Relaxed structures: Cu2HgSiS4

Hydrostatic pressure was applied to Cu2HgSiS4. The atoms and the lattice relaxed at each pressure.

Cu2HgSiS4 (I-42m), relaxed in OFR2 (VASP):
{"group": "I-42m", "cell": {"a": 5.449, "c": 10.216}, "sites": [["Cu", "4d", 0, 0.5, 0.25], ["Hg", "2a", 0, 0, 0], ["S", "8i", 0.2173, 0.2173, 0.6321], ["Si", "2b", 0, 0, 0.5]]}

Cu2HgSiS4 (I-42m), at 2 GPa, relaxed in HSE06 (VASP):
{"group": "I-42m", "cell": {"a": 5.432, "c": 10.314}, "sites": [["Cu", "4d", 0, 0.5, 0.25], ["Hg", "2a", 0, 0, 0], ["S", "8i", 0.2169, 0.2169, 0.6285], ["Si", "2b", 0, 0, 0.5]]}

Cu2HgSiS4 (I-42m), at 2 GPa, relaxed in PBEsol (VASP):
{"group": "I-42m", "cell": {"a": 5.385, "c": 10.152}, "sites": [["Cu", "4d", 0, 0.5, 0.25], ["Hg", "2a", 0, 0, 0], ["S", "8i", 0.2187, 0.2187, 0.6327], ["Si", "2b", 0, 0, 0.5]]}

Cu2HgSiS4 (I-42m), at 2 GPa, relaxed in r2SCAN (VASP):
{"group": "I-42m", "cell": {"a": 5.432, "c": 10.176}, "sites": [["Cu", "4d", 0, 0.5, 0.25], ["Hg", "2a", 0, 0, 0], ["S", "8i", 0.2167, 0.2167, 0.6313], ["Si", "2b", 0, 0, 0.5]]}

Cu2HgSiS4 (I-42m), at 2 GPa, relaxed in OFR2 (VASP):
{"group": "I-42m", "cell": {"a": 5.413, "c": 10.117}, "sites": [["Cu", "4d", 0, 0.5, 0.25], ["Hg", "2a", 0, 0, 0], ["S", "8i", 0.2177, 0.2177, 0.6326], ["Si", "2b", 0, 0, 0.5]]}

Cu2HgSiS4 (I-42m), at 4 GPa, relaxed in HSE06 (VASP):
{"group": "I-42m", "cell": {"a": 5.397, "c": 10.209}, "sites": [["Cu", "4d", 0, 0.5, 0.25], ["Hg", "2a", 0, 0, 0], ["S", "8i", 0.2173, 0.2173, 0.6291], ["Si", "2b", 0, 0, 0.5]]}

Cu2HgSiS4 (I-42m), at 4 GPa, relaxed in PBEsol (VASP):
{"group": "I-42m", "cell": {"a": 5.354, "c": 10.066}, "sites": [["Cu", "4d", 0, 0.5, 0.25], ["Hg", "2a", 0, 0, 0], ["S", "8i", 0.219, 0.219, 0.633], ["Si", "2b", 0, 0, 0.5]]}

Cu2HgSiS4 (I-42m), at 4 GPa, relaxed in r2SCAN (VASP):
{"group": "I-42m", "cell": {"a": 5.399, "c": 10.082}, "sites": [["Cu", "4d", 0, 0.5, 0.25], ["Hg", "2a", 0, 0, 0], ["S", "8i", 0.2171, 0.2171, 0.6318], ["Si", "2b", 0, 0, 0.5]]}

Cu2HgSiS4 (I-42m), at 4 GPa, relaxed in OFR2 (VASP):
{"group": "I-42m", "cell": {"a": 5.382, "c": 10.029}, "sites": [["Cu", "4d", 0, 0.5, 0.25], ["Hg", "2a", 0, 0, 0], ["S", "8i", 0.218, 0.218, 0.6329], ["Si", "2b", 0, 0, 0.5]]}

Cu2HgSiS4 (I-42m), at 6 GPa, relaxed in HSE06 (VASP):
{"group": "I-42m", "cell": {"a": 5.369, "c": 10.116}, "sites": [["Cu", "4d", 0, 0.5, 0.25], ["Hg", "2a", 0, 0, 0], ["S", "8i", 0.2176, 0.2176, 0.6297], ["Si", "2b", 0, 0, 0.5]]}

Cu2HgSiS4 (I-42m), at 6 GPa, relaxed in PBEsol (VASP):
{"group": "I-42m", "cell": {"a": 5.326, "c": 9.984}, "sites": [["Cu", "4d", 0, 0.5, 0.25], ["Hg", "2a", 0, 0, 0], ["S", "8i", 0.2192, 0.2192, 0.6334], ["Si", "2b", 0, 0, 0.5]]}

Cu2HgSiS4 (I-42m), at 6 GPa, relaxed in r2SCAN (VASP):
{"group": "I-42m", "cell": {"a": 5.371, "c": 9.995}, "sites": [["Cu", "4d", 0, 0.5, 0.25], ["Hg", "2a", 0, 0, 0], ["S", "8i", 0.2174, 0.2174, 0.6322], ["Si", "2b", 0, 0, 0.5]]}

Cu2HgSiS4 (I-42m), at 6 GPa, relaxed in OFR2 (VASP):
{"group": "I-42m", "cell": {"a": 5.355, "c": 9.946}, "sites": [["Cu", "4d", 0, 0.5, 0.25], ["Hg", "2a", 0, 0, 0], ["S", "8i", 0.2182, 0.2182, 0.6332], ["Si", "2b", 0, 0, 0.5]]}

Cu2HgSiS4 (I-42m), at 8 GPa, relaxed in HSE06 (VASP):
{"group": "I-42m", "cell": {"a": 5.339, "c": 10.025}, "sites": [["Cu", "4d", 0, 0.5, 0.25], ["Hg", "2a", 0, 0, 0], ["S", "8i", 0.2179, 0.2179, 0.6302], ["Si", "2b", 0, 0, 0.5]]}

Cu2HgSiS4 (I-42m), at 8 GPa, relaxed in PBEsol (VASP):
{"group": "I-42m", "cell": {"a": 5.301, "c": 9.906}, "sites": [["Cu", "4d", 0, 0.5, 0.25], ["Hg", "2a", 0, 0, 0], ["S", "8i", 0.2195, 0.2195, 0.6337], ["Si", "2b", 0, 0, 0.5]]}

Cu2HgSiS4 (I-42m), at 8 GPa, relaxed in r2SCAN (VASP):
{"group": "I-42m", "cell": {"a": 5.344, "c": 9.917}, "sites": [["Cu", "4d", 0, 0.5, 0.25], ["Hg", "2a", 0, 0, 0], ["S", "8i", 0.2177, 0.2177, 0.6325], ["Si", "2b", 0, 0, 0.5]]}

Cu2HgSiS4 (I-42m), at 8 GPa, relaxed in OFR2 (VASP):
{"group": "I-42m", "cell": {"a": 5.331, "c": 9.867}, "sites": [["Cu", "4d", 0, 0.5, 0.25], ["Hg", "2a", 0, 0, 0], ["S", "8i", 0.2185, 0.2185, 0.6335], ["Si", "2b", 0, 0, 0.5]]}
